Relaxed structures: InSb

Shear strain was applied to InSb between [010] and [100]. The strain is the decrease of the right angle between them, in hundredths of a radian. Only the atoms relaxed in the strained cells.

InSb (Cmcm), relaxed in TM (VASP) (doubtful: it relaxed to a cell whose proportions differ from the given one's by over 8%):
{"group": "Cmcm", "cell": {"a": 5.978, "b": 6.308, "c": 16.717}, "sites": [["In", "4c", 0, 0.086, 0.75], ["In", "8f", 0, 0.3781, 0.585], ["Sb", "4c", 0, 0.4146, 0.25], ["Sb", "8f", 0, 0.1201, 0.0786]]}

InSb (Cmcm), +1.5% shear strain between [010] and [100], relaxed in r2SCAN (VASP):
{"group": "P2_1/m", "cell": {"a": 4.296, "b": 18.424, "c": 4.361, "beta": 90.82}, "sites": [["In", "2e", 0.057, 0.25, 0.9497], ["In", "4f", 0.4514, 0.0894, 0.5446], ["Sb", "2e", 0.4469, 0.75, 0.5458], ["Sb", "4f", 0.0494, 0.5759, 0.955]]}

InSb (Cmcm), +1.5% shear strain between [010] and [100], relaxed in PBEsol (VASP):
{"group": "P2_1/m", "cell": {"a": 4.302, "b": 17.272, "c": 4.367, "beta": 92.01}, "sites": [["In", "2e", 0.0663, 0.25, 0.938], ["In", "4f", 0.3961, 0.0861, 0.6042], ["Sb", "2e", 0.436, 0.75, 0.5595], ["Sb", "4f", 0.1063, 0.5764, 0.8933]]}

InSb (Cmcm), +3% shear strain between [010] and [100], relaxed in r2SCAN (VASP):
{"group": "P2_1/m", "cell": {"a": 4.263, "b": 18.424, "c": 4.393, "beta": 90.82}, "sites": [["In", "2e", 0.0603, 0.25, 0.9532], ["In", "4f", 0.4511, 0.0895, 0.5419], ["Sb", "2e", 0.444, 0.75, 0.5421], ["Sb", "4f", 0.05, 0.576, 0.9579]]}

InSb (Cmcm), +3% shear strain between [010] and [100], relaxed in PBEsol (VASP):
{"group": "P2_1/m", "cell": {"a": 4.27, "b": 17.272, "c": 4.4, "beta": 92.01}, "sites": [["In", "2e", 0.069, 0.25, 0.9421], ["In", "4f", 0.3961, 0.0861, 0.6046], ["Sb", "2e", 0.4337, 0.75, 0.5553], ["Sb", "4f", 0.1063, 0.5764, 0.8929]]}

InSb (Cmcm), +4.5% shear strain between [010] and [100], relaxed in r2SCAN (VASP):
{"group": "P2_1/m", "cell": {"a": 4.231, "b": 18.424, "c": 4.426, "beta": 90.82}, "sites": [["In", "2e", 0.0603, 0.25, 0.957], ["In", "4f", 0.4513, 0.0894, 0.5394], ["Sb", "2e", 0.444, 0.75, 0.5381], ["Sb", "4f", 0.0498, 0.576, 0.9609]]}

InSb (Cmcm), +4.5% shear strain between [010] and [100], relaxed in PBEsol (VASP):
{"group": "P2_1/m", "cell": {"a": 4.237, "b": 17.272, "c": 4.432, "beta": 92.01}, "sites": [["In", "2e", 0.0704, 0.25, 0.9448], ["In", "4f", 0.3965, 0.086, 0.6048], ["Sb", "2e", 0.4329, 0.75, 0.552], ["Sb", "4f", 0.1059, 0.5764, 0.8927]]}

InSb (Cmcm), +4.5% shear strain between [010] and [100], relaxed in TM (VASP) (doubtful: it relaxed to a cell whose proportions differ from the given one's by over 8%):
{"group": "P2_1/m", "cell": {"a": 4.252, "b": 16.644, "c": 4.448, "beta": 93.21}, "sites": [["In", "2e", 0.087, 0.25, 0.9192], ["In", "4f", 0.3759, 0.0851, 0.6195], ["Sb", "2e", 0.4121, 0.75, 0.58], ["Sb", "4f", 0.1226, 0.5785, 0.8804]]}
